Relaxed structures: Al2O3

In Al2O3, one Al atom in 12 (6-fold site) was replaced by Mg, Ge or Pb. All runs used one cell of 30 atoms, in which the atoms and the lattice relaxed.

Mg substituting for Al (6-fold site) in Al2O3 (C2/m), 1 in 12, spin-polarized, relaxed in r2SCAN (VASP):
30
Lattice="-1.3391 2.9325 5.4676 -4.6054 1.4661 -5.4685 -5.9447 -4.3989 -0.0008" pbc="T T T"
O -4.98 -0.013 -4.048
Al -9.089 -1.474 -3.721
O -7.265 -1.368 -3.167
O -9.242 0.002 -2.376
O -3.385 1.471 -2.422
Al -7.398 0 -1.763
Mg -7.405 -2.934 -1.733
O -5.544 -0.009 -1.426
O -5.538 2.947 -1.42
Al -4.578 -1.454 -1.123
Al -10.509 -0.012 -1.115
Al -4.619 1.467 -1.144
O -7.669 1.463 -0.61
O -7.723 -1.342 -0.541
O -1.797 -0.123 -0.528
O -4.232 -1.442 0.599
O -10.116 -0.011 0.595
O -4.229 1.453 0.577
Al -7.291 -1.465 1.142
Al -1.327 -0.017 1.146
Al -7.29 1.478 1.107
O -6.34 -2.933 1.379
O -6.355 0.01 1.468
Al -4.488 0.007 1.755
Al -4.474 2.934 1.754
O -8.605 -1.567 2.327
O -2.642 0.002 2.367
O -4.634 1.459 3.097
Al -2.79 1.468 3.719
O -6.787 -0.004 4.08

Mg substituting for Al (6-fold site) in Al2O3 (C2/m), 1 in 12, spin-polarized, relaxed in PBEsol (VASP):
30
Lattice="-1.3468 2.9449 5.4842 -4.607 1.4721 -5.4788 -5.953 -4.4158 0.0046" pbc="T T T"
O -4.982 -0.013 -4.052
Al -9.099 -1.478 -3.722
O -7.272 -1.372 -3.164
O -9.253 0.003 -2.379
O -3.387 1.477 -2.432
Al -7.408 -0.002 -1.76
Mg -7.412 -2.945 -1.723
O -5.55 -0.009 -1.427
O -5.544 2.959 -1.419
Al -4.58 -1.462 -1.122
Al -10.521 -0.008 -1.107
Al -4.62 1.473 -1.144
O -7.686 1.47 -0.607
O -7.746 -1.345 -0.539
O -1.812 -0.125 -0.53
O -4.235 -1.448 0.609
O -10.124 -0.008 0.611
O -4.231 1.46 0.585
Al -7.306 -1.467 1.148
Al -1.333 -0.018 1.147
Al -7.304 1.484 1.118
O -6.351 -2.943 1.39
O -6.364 0.011 1.479
Al -4.497 0.008 1.765
Al -4.48 2.947 1.764
O -8.618 -1.571 2.347
O -2.648 0.003 2.381
O -4.643 1.466 3.103
Al -2.797 1.477 3.733
O -6.8 -0.003 4.098

Ge substituting for Al (6-fold site) in Al2O3 (C2/m), 1 in 12, spin-polarized, relaxed in r2SCAN (VASP):
30
Lattice="-1.3447 2.9412 5.484 -4.625 1.4726 -5.486 -5.9678 -4.4112 -0.0008" pbc="T T T"
O -5.001 -0.002 -4.086
Al -9.122 -1.454 -3.768
O -7.3 -1.282 -3.222
O -9.282 0.007 -2.372
O -3.407 1.473 -2.404
Al -7.425 0.025 -1.798
Ge -7.408 -2.944 -1.643
O -5.581 -0.016 -1.435
O -5.566 2.968 -1.417
Al -4.59 -1.442 -1.114
Al -10.53 -0.024 -1.091
Al -4.685 1.469 -1.135
O -7.738 -1.399 -0.559
O -7.696 1.471 -0.624
O -1.785 -0.071 -0.545
O -4.261 -1.425 0.603
O -10.13 -0.015 0.619
O -4.269 1.45 0.571
Al -7.309 1.492 1.093
Al -7.295 -1.471 1.157
Al -1.324 -0.016 1.168
O -6.357 -2.948 1.379
O -6.412 0.016 1.465
Al -4.535 0.011 1.744
Al -4.501 2.924 1.728
O -2.677 2.751 2.29
O -2.655 0.006 2.369
O -4.659 1.465 3.112
Al -2.797 1.444 3.705
O -6.797 -0.01 4.168

Ge substituting for Al (6-fold site) in Al2O3 (C2/m), 1 in 12, spin-polarized, relaxed in PBEsol (VASP):
30
Lattice="-1.3519 2.9528 5.5031 -4.6191 1.4773 -5.497 -5.9694 -4.4279 0.0062" pbc="T T T"
O -5.001 -0.007 -4.09
Al -9.129 -1.463 -3.768
O -7.294 -1.329 -3.195
O -9.279 0.003 -2.381
O -3.409 1.48 -2.42
Al -7.424 0.024 -1.784
Ge -7.414 -2.953 -1.657
O -5.575 -0.018 -1.426
O -5.562 2.98 -1.414
Al -4.575 -1.449 -1.11
Al -10.522 -0.023 -1.083
Al -4.677 1.475 -1.128
O -7.769 -1.379 -0.55
O -7.709 1.476 -0.618
O -1.811 -0.096 -0.544
O -4.244 -1.439 0.616
O -10.134 -0.013 0.638
O -4.25 1.459 0.584
Al -7.316 1.492 1.105
Al -7.304 -1.47 1.162
Al -1.333 -0.019 1.167
O -6.371 -2.957 1.381
O -6.405 0.016 1.471
Al -4.509 2.936 1.74
Al -4.533 0.01 1.755
O -2.676 2.801 2.327
O -2.656 0.006 2.387
O -4.659 1.473 3.116
Al -2.801 1.453 3.729
O -6.798 -0.007 4.171

Pb substituting for Al (6-fold site) in Al2O3 (C2/m), 1 in 12, spin-polarized, relaxed in r2SCAN (VASP):
30
Lattice="-1.3768 2.9978 5.5461 -4.6349 1.4912 -5.5186 -6.0027 -4.4769 0.0151" pbc="T T T"
O -5.021 -0.038 -4.091
Al -9.211 -1.47 -3.804
O -7.341 -1.305 -3.263
O -3.544 1.517 -2.476
O -9.31 -0.011 -2.4
Al -7.461 0.062 -1.79
Pb -7.404 -2.978 -1.582
O -5.594 -0.042 -1.426
O -5.577 3.05 -1.412
Al -4.503 -1.422 -1.098
Al -4.759 1.497 -1.14
Al -10.481 -0.052 -1.046
O -7.705 1.496 -0.619
O -7.906 -1.152 -0.443
O -1.913 -0.333 -0.446
O -4.334 -1.424 0.648
O -4.317 1.473 0.573
O -10.233 -0.018 0.696
Al -7.361 1.519 1.114
Al -7.359 -1.446 1.203
Al -1.344 -0.067 1.203
O -6.472 -2.987 1.307
O -6.469 0.041 1.538
Al -4.563 2.958 1.747
Al -4.587 0.023 1.778
O -2.707 2.8 2.326
O -2.664 0.01 2.418
O -4.666 1.509 3.119
Al -2.82 1.446 3.757
O -6.591 0.006 4.233

Pb substituting for Al (6-fold site) in Al2O3 (C2/m), 1 in 12, spin-polarized, relaxed in PBEsol (VASP):
30
Lattice="-1.3864 3.0077 5.567 -4.62 1.4973 -5.5282 -5.997 -4.4922 0.0274" pbc="T T T"
O -5.011 -0.036 -4.098
Al -9.198 -1.475 -3.795
O -7.325 -1.313 -3.248
O -3.535 1.521 -2.481
O -9.298 -0.01 -2.401
Al -7.448 0.059 -1.786
Pb -7.389 -2.988 -1.57
O -5.584 -0.046 -1.417
O -5.566 3.064 -1.403
Al -4.48 -1.426 -1.088
Al -4.749 1.501 -1.131
Al -10.453 -0.054 -1.022
O -7.705 1.501 -0.612
O -1.935 -0.332 -0.452
O -7.927 -1.157 -0.437
O -4.308 1.479 0.59
O -4.324 -1.432 0.666
O -10.216 -0.014 0.729
Al -7.361 1.523 1.128
Al -7.36 -1.45 1.216
Al -1.351 -0.066 1.204
O -6.472 -2.997 1.316
O -6.467 0.041 1.552
Al -4.587 0.023 1.794
Al -4.562 2.97 1.766
O -2.706 2.814 2.349
O -2.665 0.011 2.435
O -4.667 1.513 3.13
Al -2.821 1.454 3.773
O -6.586 0.004 4.259
